Relaxed structures: NbWMo2

Films of NbWMo2 with (010) faces were cut to different thicknesses. Each has the bulk's composition, and bare surfaces. Indices refer to the conventional cell of the ordered crystal (Cmm2). The in-plane lattice was held at the bulk's, and all atoms relaxed.

The (010) surface of NbWMo2 (Cmm2), 4.5 Å film, relaxed in PBE:
8
Lattice="3.1924 0 0 0 9.0626 0 0 0 15.2643" pbc="T T F"
Nb 1.596 0.006 6.424
W 0 6.856 6.63
Mo 0 2.19 6.651
Mo 1.596 4.542 6.678
Mo 1.596 2.19 8.613
Mo 0 4.542 8.587
W 1.596 6.856 8.635
Nb 0 0.006 8.84

The (010) surface of NbWMo2 (Cmm2), 6.8 Å film, relaxed in PBE:
12
Lattice="3.1924 0 0 0 9.0626 0 0 0 17.5285" pbc="T T F"
Nb 1.596 9.051 6.427
Mo 0 2.333 6.623
Mo 1.596 4.539 6.591
W 0 6.731 6.601
Nb 0 0.011 8.764
Mo 1.596 2.281 8.764
Mo 0 4.525 8.764
W 1.596 6.782 8.764
Mo 0 2.333 10.905
Mo 1.596 4.539 10.938
W 0 6.731 10.928
Nb 1.596 9.051 11.102

The (010) surface of NbWMo2 (Cmm2), 9.1 Å film, relaxed in PBE:
16
Lattice="3.1924 0 0 0 9.0626 0 0 0 19.7928" pbc="T T F"
Nb 1.596 9.056 6.467
Mo 0 2.329 6.633
Mo 1.596 4.539 6.597
W 0 6.73 6.613
Nb 0 0.008 8.747
Mo 1.596 2.304 8.757
Mo 0 4.527 8.772
W 1.596 6.757 8.762
Nb 1.596 0.008 11.046
Mo 0 2.304 11.036
Mo 1.596 4.527 11.021
W 0 6.757 11.031
Mo 1.596 2.329 13.16
Mo 0 4.539 13.196
W 1.596 6.73 13.18
Nb 0 9.056 13.326
